Trigonal Ca2AuZn6 from first principles

Ca2AuZn6 was modelled from Ca2IrZn6 (P-3m1) by replacing Ir by Au.

Method
r2SCAN: meta-GGA DFT, gave the structure
HSE06: hybrid DFT, relaxed for itself
PBEsol: plane-wave DFT, relaxed for itself
SevenNet-l3i5: machine-learned potential, relaxed for itself

Computing times, on virtual CPUs of a shared AMD EPYC server
Method | k-points | One run
r2SCAN | 7×7×5 | 45 s on 1 CPU
PBEsol | 7×7×5 | 25 s on 1 CPU
r2SCAN+rVV10+SOC | 7×7×5 | 68 s on 6 CPUs
HSE06 | 7×7×5 | 40 s on 6 CPUs
SevenNet-l3i5 | n/a | under 1 s on 1 CPU
One run is the wall time to compute the 9-atom cell from scratch, at fixed geometry with those k-points, plus any analysis of its bands, orbitals and charges, which differs between methods.

HSE06 tends to make a metal's bands too wide and its moments too large, so a GGA is often nearer to measurement. The density of states is a broadened average over interpolated bands, and can be 20% or more from the value at the Fermi level itself.

Structure
The crystal is trigonal, P-3m1 (No. 164), with a = 5.608 Å, c = 6.073 Å. Its sites are Ca 2d (1/3, 2/3, 0.134); Zn 6i (0.3521, 0.1761, 0.342); Au 1a (0, 0, 0).

Properties
Property | r2SCAN | HSE06 | PBEsol | SevenNet-l3i5
Formation energy (eV/atom) | −0.334 | −0.293 | −0.314 | −0.331
Volume per atom (Å³) | 18.37 | 19.23 | 17.98 | 19.24
Bulk modulus (GPa) | n/a | n/a | n/a | 58
Density of states at E_F (states/eV per atom) | 0.42 | 0.35 | 0.44 | n/a
Highest phonon at Γ (cm⁻¹) | n/a | n/a | 212 | 169

It has no band gap in r2SCAN. It has none in HSE06 either. With 9×9×7 k-points in place of 7×7×5, r2SCAN gives a density of states at E_F of 0.46 states/eV per atom.

Stability
At 0 K, PBEsol finds almost no stiffness against one strain.